Computed properties of Mg2SnCdO4 (P4/mmm)

Mg2SnCdO4 was derived from Mg2SnZnO4 (P4/mmm; itself made from Mg3ZnO4 by substitution) by replacing Zn by Cd.

We optimised the atoms and lattice with plane-wave PBEsol in VASP, keeping the symmetry. For comparison we relaxed it with the machine-learned potential SevenNet-0.

Computing times, on virtual CPUs of a shared server
Method | k-points | One run
PBEsol (VASP) | 11×11×4 | 96 s on 1 CPU
TPSS (VASP) | 11×11×4 | 6.5 min on 2 CPUs
SevenNet-0 | n/a | under 1 s on 1 CPU
One run is the wall time to compute the 8-atom cell from scratch, at fixed geometry with those k-points, plus any analysis of its bands, orbitals and charges, which differs between methods.

A machine-learned potential finds that this structure, once disturbed, distorts and gains at least 185 meV per atom. The density of states is a broadened average over interpolated bands, and can be 20% or more from the value at the Fermi level itself.

The crystal is tetragonal (P4/mmm). Its primitive cell in fractional coordinates:
a, b, c = 3.288, 3.288, 9.286 Å; α, β, γ = 90°, 90°, 90°
O 0 0 0.2435
O 0.5 0.5 0
O 0 0 0.7565
O 0.5 0.5 0.5
Mg 0.5 0.5 0.7667
Mg 0.5 0.5 0.2333
Cd 0 0 0
Sn 0 0 0.5

Property | PBEsol | SevenNet-0
Formation energy (eV/atom) | −1.687 | −1.609
Volume per atom (Å³) | 12.55 | 12.95
Density of states at E_F (states/eV per atom) | 0.11 | n/a

It has no band gap in PBEsol.

At 0 K, SevenNet-0 finds it unstable, with imaginary vibration at the zone centre (down to 236i cm⁻¹).